Relaxed structures: CrAl8

In CrAl8, every Cr atom was replaced by V, Mo, Ta or W. Each began in the structure of CrAl8, and the atoms and the lattice relaxed within its symmetry.

CrAl8 (I4/mmm), spin-polarized, relaxed in PBEsol:
{"group": "I4/mmm", "cell": {"a": 8.44, "c": 3.904}, "sites": [["Al", "8h", 0.1595, 0.1595, 0.5], ["Al", "8i", 0, 0.3256, 0], ["Cr", "2a", 0, 0, 0]]}

CrAl8 (I4/mmm), spin-polarized, relaxed in HSE06 (doubtful):
{"group": "I4/mmm", "cell": {"a": 8.518, "c": 4.004}, "sites": [["Al", "8h", 0.1637, 0.1637, 0.5], ["Al", "8i", 0, 0.3304, 0], ["Cr", "2a", 0, 0, 0]]}

VAl8 (I4/mmm), spin-polarized, unstable to distortion according to a learned potential, relaxed in PBEsol:
{"group": "I4/mmm", "cell": {"a": 8.598, "c": 3.797}, "sites": [["Al", "8h", 0.16, 0.16, 0.5], ["Al", "8i", 0, 0.3259, 0], ["V", "2a", 0, 0, 0]]}

VAl8 (I4/mmm), spin-polarized, unstable to distortion according to a learned potential, relaxed in r2SCAN (doubtful):
{"group": "I4/mmm", "cell": {"a": 8.562, "c": 3.83}, "sites": [["Al", "8h", 0.1615, 0.1615, 0.5], ["Al", "8i", 0, 0.3276, 0], ["V", "2a", 0, 0, 0]]}

VAl8 (I4/mmm), spin-polarized, unstable to distortion according to a learned potential, relaxed in HSE06 (doubtful):
{"group": "I4/mmm", "cell": {"a": 8.633, "c": 3.847}, "sites": [["Al", "8h", 0.1625, 0.1625, 0.5], ["Al", "8i", 0, 0.3277, 0], ["V", "2a", 0, 0, 0]]}

WAl8 (I4/mmm), unstable to distortion according to a learned potential, relaxed in HSE06:
{"group": "I4/mmm", "cell": {"a": 8.737, "c": 3.73}, "sites": [["Al", "8h", 0.1602, 0.1602, 0.5], ["Al", "8i", 0, 0.324, 0], ["W", "2a", 0, 0, 0]]}

TaAl8 (I4/mmm), held on the lattice of CrAl8, relaxed in PBEsol:
{"group": "I4/mmm", "cell": {"a": 8.44, "c": 3.905}, "sites": [["Al", "8h", 0.1652, 0.1652, 0.5], ["Al", "8i", 0, 0.3315, 0], ["Ta", "2a", 0, 0, 0]]}

TaAl8 (I4/mmm), held on the lattice of CrAl8, relaxed in r2SCAN:
{"group": "I4/mmm", "cell": {"a": 8.427, "c": 3.95}, "sites": [["Al", "8h", 0.1657, 0.1657, 0.5], ["Al", "8i", 0, 0.3321, 0], ["Ta", "2a", 0, 0, 0]]}

TaAl8 (I4/mmm), held on the lattice of CrAl8, relaxed in HSE06:
{"group": "I4/mmm", "cell": {"a": 8.521, "c": 4.0}, "sites": [["Al", "8h", 0.164, 0.164, 0.5], ["Al", "8i", 0, 0.3305, 0], ["Ta", "2a", 0, 0, 0]]}
